Relaxed structures: In5AlP6

Biaxial strain was applied to In5AlP6 in the (010) plane. Positive strain is tensile. Indices refer to the conventional cell of the ordered crystal (Pm). On the cubic axes of the simpler crystal in which Al and In aren't told apart, (010) is of the type {110}. The atoms and the rest of the lattice relaxed, so that the only stress is the imposed one.

In5AlP6 (Pm), +0.75% biaxial strain in the (010) plane, relaxed in HSE06 (VASP):
{"group": "Pm", "cell": {"a": 7.187, "b": 4.099, "c": 10.165, "beta": 90.03}, "sites": [["Al", "1a", 0.3325, 0, 0.0835], ["In", "1a", 0.0027, 0, 0.7503], ["In", "1a", 0.6625, 0, 0.4178], ["In", "1b", 0.1689, 0.5, 0.4099], ["In", "1b", 0.4964, 0.5, 0.7574], ["In", "1b", 0.8326, 0.5, 0.0834], ["P", "1a", 0.016, 0, 0.0031], ["P", "1a", 0.3349, 0, 0.3186], ["P", "1a", 0.6658, 0, 0.6703], ["P", "1b", 0.1695, 0.5, 0.6615], ["P", "1b", 0.4854, 0.5, 0.0102], ["P", "1b", 0.8327, 0.5, 0.334]]}

In5AlP6 (Pm), +0.75% biaxial strain in the (010) plane, relaxed in PBEsol (VASP):
{"group": "Pm", "cell": {"a": 7.165, "b": 4.087, "c": 10.135, "beta": 90.01}, "sites": [["Al", "1a", 0.3327, 0, 0.9167], ["In", "1a", 0.0025, 0, 0.2497], ["In", "1a", 0.6624, 0, 0.5819], ["In", "1b", 0.169, 0.5, 0.5899], ["In", "1b", 0.4964, 0.5, 0.2425], ["In", "1b", 0.8324, 0.5, 0.9167], ["P", "1a", 0.0158, 0, 0.9971], ["P", "1a", 0.3351, 0, 0.6813], ["P", "1a", 0.6658, 0, 0.3297], ["P", "1b", 0.1695, 0.5, 0.3386], ["P", "1b", 0.4856, 0.5, 0.9898], ["P", "1b", 0.8327, 0.5, 0.6661]]}

In5AlP6 (Pm), +0.75% biaxial strain in the (010) plane, relaxed in r2SCAN (VASP):
{"group": "Pm", "cell": {"a": 7.194, "b": 4.101, "c": 10.174, "beta": 90.02}, "sites": [["Al", "1a", 0.3326, 0, 0.0834], ["In", "1a", 0.0027, 0, 0.7503], ["In", "1a", 0.6623, 0, 0.4179], ["In", "1b", 0.169, 0.5, 0.4099], ["In", "1b", 0.4963, 0.5, 0.7576], ["In", "1b", 0.8326, 0.5, 0.0834], ["P", "1a", 0.0166, 0, 0.0031], ["P", "1a", 0.3349, 0, 0.3181], ["P", "1a", 0.6658, 0, 0.6705], ["P", "1b", 0.1696, 0.5, 0.6613], ["P", "1b", 0.4849, 0.5, 0.0105], ["P", "1b", 0.8327, 0.5, 0.334]]}

In5AlP6 (Pm), +1.5% biaxial strain in the (010) plane, relaxed in HSE06 (VASP):
{"group": "Pm", "cell": {"a": 7.241, "b": 4.08, "c": 10.24, "beta": 90.03}, "sites": [["Al", "1a", 0.3322, 0, 0.0838], ["In", "1a", 0.002, 0, 0.7507], ["In", "1a", 0.6618, 0, 0.418], ["In", "1b", 0.1681, 0.5, 0.4103], ["In", "1b", 0.4958, 0.5, 0.7575], ["In", "1b", 0.8323, 0.5, 0.0838], ["P", "1a", 0.0166, 0, 0.0028], ["P", "1a", 0.3353, 0, 0.3184], ["P", "1a", 0.6664, 0, 0.6699], ["P", "1b", 0.17, 0.5, 0.6613], ["P", "1b", 0.4861, 0.5, 0.0098], ["P", "1b", 0.8332, 0.5, 0.3336]]}

In5AlP6 (Pm), +1.5% biaxial strain in the (010) plane, relaxed in PBEsol (VASP):
{"group": "Pm", "cell": {"a": 7.218, "b": 4.067, "c": 10.21, "beta": 90.01}, "sites": [["Al", "1a", 0.3323, 0, 0.9164], ["In", "1a", 0.0018, 0, 0.2493], ["In", "1a", 0.6616, 0, 0.5818], ["In", "1b", 0.1682, 0.5, 0.5895], ["In", "1b", 0.4957, 0.5, 0.2424], ["In", "1b", 0.8321, 0.5, 0.9163], ["P", "1a", 0.0164, 0, 0.9973], ["P", "1a", 0.3355, 0, 0.6815], ["P", "1a", 0.6665, 0, 0.3301], ["P", "1b", 0.1701, 0.5, 0.3387], ["P", "1b", 0.4864, 0.5, 0.9902], ["P", "1b", 0.8333, 0.5, 0.6664]]}

In5AlP6 (Pm), +1.5% biaxial strain in the (010) plane, relaxed in r2SCAN (VASP):
{"group": "Pm", "cell": {"a": 7.247, "b": 4.082, "c": 10.25, "beta": 90.02}, "sites": [["Al", "1a", 0.3323, 0, 0.0837], ["In", "1a", 0.0021, 0, 0.7507], ["In", "1a", 0.6615, 0, 0.4181], ["In", "1b", 0.1681, 0.5, 0.4103], ["In", "1b", 0.4958, 0.5, 0.7577], ["In", "1b", 0.8323, 0.5, 0.0838], ["P", "1a", 0.0172, 0, 0.0029], ["P", "1a", 0.3353, 0, 0.3179], ["P", "1a", 0.6665, 0, 0.6701], ["P", "1b", 0.1702, 0.5, 0.6612], ["P", "1b", 0.4857, 0.5, 0.0101], ["P", "1b", 0.8332, 0.5, 0.3337]]}

In5AlP6 (Pm), +2.25% biaxial strain in the (010) plane, relaxed in HSE06 (VASP):
{"group": "Pm", "cell": {"a": 7.294, "b": 4.063, "c": 10.316, "beta": 90.03}, "sites": [["Al", "1a", 0.3319, 0, 0.084], ["In", "1a", 0.0014, 0, 0.751], ["In", "1a", 0.6612, 0, 0.4181], ["In", "1b", 0.1674, 0.5, 0.4107], ["In", "1b", 0.4952, 0.5, 0.7575], ["In", "1b", 0.8321, 0.5, 0.0843], ["P", "1a", 0.017, 0, 0.0026], ["P", "1a", 0.3357, 0, 0.3182], ["P", "1a", 0.667, 0, 0.6696], ["P", "1b", 0.1705, 0.5, 0.6612], ["P", "1b", 0.4868, 0.5, 0.0094], ["P", "1b", 0.8338, 0.5, 0.3334]]}

In5AlP6 (Pm), +2.25% biaxial strain in the (010) plane, relaxed in PBEsol (VASP):
{"group": "Pm", "cell": {"a": 7.271, "b": 4.048, "c": 10.285, "beta": 90.01}, "sites": [["Al", "1a", 0.332, 0, 0.9162], ["In", "1a", 0.0011, 0, 0.249], ["In", "1a", 0.661, 0, 0.5817], ["In", "1b", 0.1674, 0.5, 0.589], ["In", "1b", 0.4951, 0.5, 0.2423], ["In", "1b", 0.8318, 0.5, 0.9159], ["P", "1a", 0.0169, 0, 0.9976], ["P", "1a", 0.3359, 0, 0.6817], ["P", "1a", 0.667, 0, 0.3305], ["P", "1b", 0.1707, 0.5, 0.3389], ["P", "1b", 0.4871, 0.5, 0.9906], ["P", "1b", 0.8339, 0.5, 0.6667]]}

In5AlP6 (Pm), +2.25% biaxial strain in the (010) plane, relaxed in r2SCAN (VASP):
{"group": "Pm", "cell": {"a": 7.301, "b": 4.065, "c": 10.326, "beta": 90.02}, "sites": [["Al", "1a", 0.332, 0, 0.0839], ["In", "1a", 0.0015, 0, 0.7511], ["In", "1a", 0.661, 0, 0.4182], ["In", "1b", 0.1675, 0.5, 0.4106], ["In", "1b", 0.4952, 0.5, 0.7577], ["In", "1b", 0.832, 0.5, 0.0842], ["P", "1a", 0.0176, 0, 0.0027], ["P", "1a", 0.3357, 0, 0.3177], ["P", "1a", 0.667, 0, 0.6697], ["P", "1b", 0.1707, 0.5, 0.661], ["P", "1b", 0.4862, 0.5, 0.0097], ["P", "1b", 0.8337, 0.5, 0.3334]]}

In5AlP6 (Pm), +2.25% biaxial strain in the (010) plane, other dimensions held, relaxed in HSE06 (VASP):
{"group": "Pm", "cell": {"a": 7.294, "b": 4.118, "c": 10.316, "beta": 90.03}, "sites": [["Al", "1a", 0.3321, 0, 0.0839], ["In", "1a", 0.0022, 0, 0.7506], ["In", "1a", 0.6623, 0, 0.4177], ["In", "1b", 0.1682, 0.5, 0.4103], ["In", "1b", 0.496, 0.5, 0.7571], ["In", "1b", 0.8327, 0.5, 0.0839], ["P", "1a", 0.0163, 0, 0.0029], ["P", "1a", 0.3351, 0, 0.3187], ["P", "1a", 0.6663, 0, 0.6699], ["P", "1b", 0.1698, 0.5, 0.6616], ["P", "1b", 0.4861, 0.5, 0.0097], ["P", "1b", 0.8332, 0.5, 0.3337]]}

In5AlP6 (Pm), +2.25% biaxial strain in the (010) plane, other dimensions held, relaxed in PBEsol (VASP):
{"group": "Pm", "cell": {"a": 7.271, "b": 4.108, "c": 10.285, "beta": 90.01}, "sites": [["Al", "1a", 0.3323, 0, 0.9163], ["In", "1a", 0.002, 0, 0.2495], ["In", "1a", 0.6621, 0, 0.5821], ["In", "1b", 0.1683, 0.5, 0.5895], ["In", "1b", 0.496, 0.5, 0.2428], ["In", "1b", 0.8324, 0.5, 0.9162], ["P", "1a", 0.0161, 0, 0.9972], ["P", "1a", 0.3352, 0, 0.6812], ["P", "1a", 0.6663, 0, 0.3302], ["P", "1b", 0.1698, 0.5, 0.3385], ["P", "1b", 0.4863, 0.5, 0.9903], ["P", "1b", 0.8332, 0.5, 0.6663]]}

In5AlP6 (Pm), +2.25% biaxial strain in the (010) plane, other dimensions held, relaxed in r2SCAN (VASP):
{"group": "Pm", "cell": {"a": 7.301, "b": 4.121, "c": 10.326, "beta": 90.02}, "sites": [["Al", "1a", 0.3321, 0, 0.0838], ["In", "1a", 0.0022, 0, 0.7506], ["In", "1a", 0.662, 0, 0.4178], ["In", "1b", 0.1683, 0.5, 0.4103], ["In", "1b", 0.496, 0.5, 0.7573], ["In", "1b", 0.8326, 0.5, 0.0839], ["P", "1a", 0.0169, 0, 0.003], ["P", "1a", 0.3351, 0, 0.3181], ["P", "1a", 0.6663, 0, 0.67], ["P", "1b", 0.1699, 0.5, 0.6614], ["P", "1b", 0.4855, 0.5, 0.01], ["P", "1b", 0.8332, 0.5, 0.3338]]}
